Relaxed structures: Nb3In

In Nb3In at 6 GPa, every Nb atom was replaced by V, Hf or Ta. Each began in the structure of Nb3In, and the atoms and the lattice relaxed at 6 GPa within its symmetry.

Nb3In (Pm-3n), at 6 GPa, relaxed in SG4 (VASP):
{"group": "Pm-3n", "cell": {"a": 5.205}, "sites": [["In", "2a", 0, 0, 0], ["Nb", "6c", 0, 0.5, 0.25]]}

Nb3In (Pm-3n), at 6 GPa, relaxed in LDA (VASP):
{"group": "Pm-3n", "cell": {"a": 5.188}, "sites": [["In", "2a", 0, 0, 0], ["Nb", "6c", 0, 0.5, 0.25]]}

Nb3In (Pm-3n), at 6 GPa, relaxed in HSEsol+SOC (our DFT code):
{"group": "Pm-3n", "cell": {"a": 5.192}, "sites": [["In", "2a", 0, 0, 0], ["Nb", "6c", 0, 0.5, 0.25]]}

V3In (Pm-3n), at 6 GPa, relaxed in r2SCAN (our DFT code):
{"group": "Pm-3n", "cell": {"a": 4.885}, "sites": [["In", "2a", 0, 0, 0], ["V", "6c", 0, 0.5, 0.25]]}

V3In (Pm-3n), at 6 GPa, relaxed in PBEsol (our DFT code):
{"group": "Pm-3n", "cell": {"a": 4.85}, "sites": [["In", "2a", 0, 0, 0], ["V", "6c", 0, 0.5, 0.25]]}

V3In (Pm-3n), at 6 GPa, relaxed in SG4 (VASP):
{"group": "Pm-3n", "cell": {"a": 4.859}, "sites": [["In", "2a", 0, 0, 0], ["V", "6c", 0, 0.5, 0.25]]}

V3In (Pm-3n), at 6 GPa, relaxed in r2SCAN+SOC (our DFT code):
{"group": "Pm-3n", "cell": {"a": 4.884}, "sites": [["In", "2a", 0, 0, 0], ["V", "6c", 0, 0.5, 0.25]]}

V3In (Pm-3n), at 6 GPa, relaxed in HSE06 (our DFT code):
{"group": "Pm-3n", "cell": {"a": 4.867}, "sites": [["In", "2a", 0, 0, 0], ["V", "6c", 0, 0.5, 0.25]]}

V3In (Pm-3n), at 6 GPa, relaxed in HSEsol+SOC (our DFT code):
{"group": "Pm-3n", "cell": {"a": 4.824}, "sites": [["In", "2a", 0, 0, 0], ["V", "6c", 0, 0.5, 0.25]]}

Hf3In (Pm-3n), at 6 GPa, relaxed in r2SCAN (our DFT code):
{"group": "Pm-3n", "cell": {"a": 5.484}, "sites": [["Hf", "6c", 0, 0.5, 0.25], ["In", "2a", 0, 0, 0]]}

Hf3In (Pm-3n), at 6 GPa, relaxed in PBEsol (our DFT code):
{"group": "Pm-3n", "cell": {"a": 5.433}, "sites": [["Hf", "6c", 0, 0.5, 0.25], ["In", "2a", 0, 0, 0]]}

Hf3In (Pm-3n), at 6 GPa, relaxed in SG4 (VASP):
{"group": "Pm-3n", "cell": {"a": 5.44}, "sites": [["Hf", "6c", 0, 0.5, 0.25], ["In", "2a", 0, 0, 0]]}

Hf3In (Pm-3n), at 6 GPa, relaxed in r2SCAN+SOC (our DFT code):
{"group": "Pm-3n", "cell": {"a": 5.478}, "sites": [["Hf", "6c", 0, 0.5, 0.25], ["In", "2a", 0, 0, 0]]}

Hf3In (Pm-3n), at 6 GPa, relaxed in HSE06 (our DFT code):
{"group": "Pm-3n", "cell": {"a": 5.508}, "sites": [["Hf", "6c", 0, 0.5, 0.25], ["In", "2a", 0, 0, 0]]}

Hf3In (Pm-3n), at 6 GPa, relaxed in HSEsol+SOC (our DFT code):
{"group": "Pm-3n", "cell": {"a": 5.454}, "sites": [["Hf", "6c", 0, 0.5, 0.25], ["In", "2a", 0, 0, 0]]}

Ta3In (Pm-3n), at 6 GPa, relaxed in r2SCAN (our DFT code):
{"group": "Pm-3n", "cell": {"a": 5.244}, "sites": [["In", "2a", 0, 0, 0], ["Ta", "6c", 0, 0.5, 0.25]]}

Ta3In (Pm-3n), at 6 GPa, relaxed in PBEsol (our DFT code):
{"group": "Pm-3n", "cell": {"a": 5.21}, "sites": [["In", "2a", 0, 0, 0], ["Ta", "6c", 0, 0.5, 0.25]]}

Ta3In (Pm-3n), at 6 GPa, relaxed in SG4 (VASP):
{"group": "Pm-3n", "cell": {"a": 5.218}, "sites": [["In", "2a", 0, 0, 0], ["Ta", "6c", 0, 0.5, 0.25]]}

Ta3In (Pm-3n), at 6 GPa, relaxed in LDA (VASP):
{"group": "Pm-3n", "cell": {"a": 5.177}, "sites": [["In", "2a", 0, 0, 0], ["Ta", "6c", 0, 0.5, 0.25]]}

Ta3In (Pm-3n), at 6 GPa, relaxed in r2SCAN+SOC (our DFT code):
{"group": "Pm-3n", "cell": {"a": 5.241}, "sites": [["In", "2a", 0, 0, 0], ["Ta", "6c", 0, 0.5, 0.25]]}

Ta3In (Pm-3n), at 6 GPa, relaxed in HSE06 (our DFT code):
{"group": "Pm-3n", "cell": {"a": 5.243}, "sites": [["In", "2a", 0, 0, 0], ["Ta", "6c", 0, 0.5, 0.25]]}

Ta3In (Pm-3n), at 6 GPa, relaxed in HSEsol+SOC (our DFT code):
{"group": "Pm-3n", "cell": {"a": 5.204}, "sites": [["In", "2a", 0, 0, 0], ["Ta", "6c", 0, 0.5, 0.25]]}
